Relaxed structures: Ge2Sb2STe4

In Ge2Sb2STe4, every Sb atom was replaced by As, In or Bi. Each began in the structure of Ge2Sb2STe4, and the atoms and the lattice relaxed within its symmetry.

Ge2Sb2STe4 (Cm), unstable to distortion according to a learned potential, relaxed in r2SCAN (VASP) (doubtful: the result may have an error that comes from the set-up or the analysis):
{"group": "Cm", "cell": {"a": 13.493, "b": 5.996, "c": 9.518, "beta": 133.58}, "sites": [["Ge", "2a", 0.1157, 0, 0.3899], ["Ge", "2a", 0.4865, 0, 0.0246], ["S", "2a", 0.0676, 0.5, 0.3508], ["Sb", "2a", 0.2237, 0.5, 0.8391], ["Sb", "2a", 0.3343, 0, 0.2372], ["Te", "2a", 0.1969, 0, 0.786], ["Te", "2a", 0.2925, 0.5, 0.1968], ["Te", "2a", 0.3846, 0, 0.5821], ["Te", "2a", 0.4982, 0.5, 0.9935]]}

Ge2Sb2STe4 (Cm), unstable to distortion according to a learned potential, relaxed in PBEsol (VASP) (doubtful: the result may have an error that comes from the set-up or the analysis):
{"group": "Cm", "cell": {"a": 13.196, "b": 5.923, "c": 9.248, "beta": 134.25}, "sites": [["Ge", "2a", 0.1079, 0, 0.3852], ["Ge", "2a", 0.4912, 0, 0.0191], ["S", "2a", 0.0789, 0.5, 0.3673], ["Sb", "2a", 0.2106, 0.5, 0.8189], ["Sb", "2a", 0.3325, 0, 0.2333], ["Te", "2a", 0.1915, 0, 0.7839], ["Te", "2a", 0.2961, 0.5, 0.2046], ["Te", "2a", 0.3913, 0, 0.6001], ["Te", "2a", 0.4999, 0.5, 0.9875]]}

Ge2Sb2STe4 (Cm), unstable to distortion according to a learned potential, relaxed in LDA (SIESTA) (doubtful: the result may have an error that comes from the set-up or the analysis):
{"group": "Cm", "cell": {"a": 13.162, "b": 5.94, "c": 9.217, "beta": 134.33}, "sites": [["Ge", "2a", 0.1063, 0, 0.8295], ["Ge", "2a", 0.4932, 0, 0.9668], ["S", "2a", 0.0823, 0.5, 0.7906], ["Sb", "2a", 0.2062, 0.5, 0.6], ["Sb", "2a", 0.3304, 0, 0.4292], ["Te", "2a", 0.1905, 0, 0.5981], ["Te", "2a", 0.299, 0.5, 0.3892], ["Te", "2a", 0.3931, 0, 0.182], ["Te", "2a", 0.4989, 0.5, 0.0145]]}

Ge2As2STe4 (Cm), unstable to distortion according to a learned potential, relaxed in r2SCAN (VASP) (doubtful: the result may have an error that comes from the set-up or the analysis):
{"group": "Cm", "cell": {"a": 13.103, "b": 5.735, "c": 9.264, "beta": 132.66}, "sites": [["As", "2a", 0.2388, 0.5, 0.8544], ["As", "2a", 0.3425, 0, 0.2492], ["Ge", "2a", 0.1151, 0, 0.3991], ["Ge", "2a", 0.4817, 0, 0.0205], ["S", "2a", 0.0599, 0.5, 0.3523], ["Te", "2a", 0.1927, 0, 0.7855], ["Te", "2a", 0.2917, 0.5, 0.1862], ["Te", "2a", 0.3855, 0, 0.5721], ["Te", "2a", 0.492, 0.5, 0.9807]]}

Ge2As2STe4 (Cm), unstable to distortion according to a learned potential, relaxed in PBEsol (VASP) (doubtful: the result may have an error that comes from the set-up or the analysis):
{"group": "Cm", "cell": {"a": 12.828, "b": 5.664, "c": 9.05, "beta": 133.99}, "sites": [["As", "2a", 0.2255, 0.5, 0.8379], ["As", "2a", 0.3392, 0, 0.2444], ["Ge", "2a", 0.11, 0, 0.3937], ["Ge", "2a", 0.4842, 0, 0.0168], ["S", "2a", 0.0708, 0.5, 0.3644], ["Te", "2a", 0.1845, 0, 0.783], ["Te", "2a", 0.2948, 0.5, 0.1937], ["Te", "2a", 0.3964, 0, 0.5904], ["Te", "2a", 0.4948, 0.5, 0.9756]]}

Ge2As2STe4 (Cm), unstable to distortion according to a learned potential, relaxed in LDA (SIESTA) (doubtful: the result may have an error that comes from the set-up or the analysis):
{"group": "Cm", "cell": {"a": 12.828, "b": 5.693, "c": 9.02, "beta": 134.17}, "sites": [["As", "2a", 0.2207, 0.5, 0.8321], ["As", "2a", 0.3352, 0, 0.241], ["Ge", "2a", 0.1096, 0, 0.3925], ["Ge", "2a", 0.4873, 0, 0.02], ["S", "2a", 0.0739, 0.5, 0.3697], ["Te", "2a", 0.1835, 0, 0.7806], ["Te", "2a", 0.2975, 0.5, 0.1991], ["Te", "2a", 0.3984, 0, 0.5943], ["Te", "2a", 0.4938, 0.5, 0.9707]]}

Ge2As2STe4 (Cm), held on the lattice of Ge2Sb2STe4, relaxed in r2SCAN (VASP) (doubtful: the result may have an error that comes from the set-up or the analysis):
{"group": "Cm", "cell": {"a": 13.524, "b": 5.999, "c": 9.56, "beta": 133.91}, "sites": [["As", "2a", 0.2419, 0.5, 0.8592], ["As", "2a", 0.3417, 0, 0.2474], ["Ge", "2a", 0.1167, 0, 0.395], ["Ge", "2a", 0.4804, 0, 0.0301], ["S", "2a", 0.0535, 0.5, 0.3505], ["Te", "2a", 0.1982, 0, 0.787], ["Te", "2a", 0.2948, 0.5, 0.1803], ["Te", "2a", 0.3819, 0, 0.5608], ["Te", "2a", 0.4909, 0.5, 0.9898]]}

Ge2As2STe4 (Cm), held on the lattice of Ge2Sb2STe4, relaxed in PBEsol (VASP) (doubtful: the result may have an error that comes from the set-up or the analysis):
{"group": "Cm", "cell": {"a": 13.219, "b": 5.925, "c": 9.274, "beta": 134.46}, "sites": [["As", "2a", 0.2308, 0.5, 0.8444], ["As", "2a", 0.3405, 0, 0.246], ["Ge", "2a", 0.1129, 0, 0.3957], ["Ge", "2a", 0.4834, 0, 0.021], ["S", "2a", 0.0623, 0.5, 0.358], ["Te", "2a", 0.1907, 0, 0.7854], ["Te", "2a", 0.2967, 0.5, 0.1888], ["Te", "2a", 0.3924, 0, 0.5815], ["Te", "2a", 0.4904, 0.5, 0.9793]]}

Ge2As2STe4 (Cm), held on the lattice of Ge2Sb2STe4, relaxed in LDA (SIESTA) (doubtful: the result may have an error that comes from the set-up or the analysis):
{"group": "Cm", "cell": {"a": 13.156, "b": 5.936, "c": 9.23, "beta": 134.33}, "sites": [["As", "2a", 0.2263, 0.5, 0.614], ["As", "2a", 0.3381, 0, 0.4319], ["Ge", "2a", 0.1127, 0, 0.8295], ["Ge", "2a", 0.486, 0, 0.951], ["S", "2a", 0.0654, 0.5, 0.7686], ["Te", "2a", 0.1888, 0, 0.5942], ["Te", "2a", 0.2981, 0.5, 0.4029], ["Te", "2a", 0.3952, 0, 0.203], ["Te", "2a", 0.4895, 0.5, 0.0049]]}
